Orthorhombic Ti3Ag5 from first principles

This crystal was derived from Ti (P63/mmc) by replacing 62.5% of the Ti by Ag in an ordered pattern.

We optimised the atoms and lattice with plane-wave r2SCAN in our DFT code, keeping the symmetry. For comparison we relaxed it with the hybrid HSE06 (our DFT code) and PBEsol (our DFT code).

Computing times, on virtual CPUs of a shared AMD EPYC server
Method | k-points | One run
r2SCAN (our DFT code) | 8×7×7 | 2 min on 2 CPUs
PBEsol (our DFT code) | 8×7×7 | 3 min on 1 CPU
SCAN+rVV10 (VASP) | 8×7×7 | not given
r2SCAN (our DFT code, second run) | 8×7×7 | 3.5 min on 1 CPU
HSE06 (our DFT code) | 7×6×6 | 9.5 min on 12 CPUs
HSE12 (our DFT code) | 7×6×6 | 3 min on 16 CPUs
PBEsol+DMFT (w2dynamics) | 8×8×8 | not given
One run is the wall time to compute the 8-atom cell from scratch, at fixed geometry with those k-points, plus any analysis of its bands, orbitals and charges, which differs between methods. DMFT's k-points and times are for primitive cells, which can have fewer atoms, and one run covers its bands and all the iterations of its loop.

r2SCAN tends to overstate a metal's moments. HSE06 tends to make a metal's bands too wide and its moments too large, so a GGA is often nearer to measurement. Bulk Ti3Ag5 was computed with parallel spins. At its relaxed geometry under PBEsol, one antiparallel start ends within 15 meV per magnetic atom, so the true order is left open. That test may not hold for r2SCAN, which finds much larger moments.

data_Ti3Ag5
_symmetry_space_group_name_H-M 'Amm2'
_symmetry_Int_Tables_number 38
_cell_length_a 4.679
_cell_length_b 5.7
_cell_length_c 10.284
_cell_angle_alpha 90
_cell_angle_beta 90
_cell_angle_gamma 90
loop_
_atom_site_label
_atom_site_fract_x
_atom_site_fract_y
_atom_site_fract_z
Ag1 0.5 0 0.3303
Ag2 0.5 0.2496 0.0806
Ti1 0.5 0 0.8311
Ti2 0 0 0.1741
Ag3 0 0.253 0.4192
Ti3 0 0 0.6648

At 0 K, r2SCAN finds no imaginary vibration at the zone centre, though the machine-learned potential SevenNet-l3i5 finds it unstable, with imaginary vibration at the zone centre (down to 40i cm⁻¹). In r2SCAN it is unstable against its elements.

Formation energy (eV/atom): r2SCAN gives 0.098, HSE06 gives 0.111, PBEsol gives 0.078
Spin moment per atom (μB): r2SCAN gives 0.44, HSE06 gives 0.52, PBEsol gives 0.28
Volume per atom (Å³): r2SCAN gives 17.14, HSE06 gives 17.42, PBEsol gives 16.54
Bulk modulus (GPa): HSE06 gives 89, PBEsol gives 124

It has no band gap in r2SCAN, and the states at the Fermi level are mainly Ti d. It has none in HSE06 or HSE12 either. Dynamical mean-field theory (PBEsol+DMFT in w2dynamics; U = 3.7 eV and J = 0.57 eV on Ti d) describes the paramagnet at 600 K. Such results depend on U and J. The paramagnet is a metal whose quasiparticles are damped, so its mass enhancement is rough. It has a mass enhancement of 1.9 and unscreened d moments of up to 1.1 μB.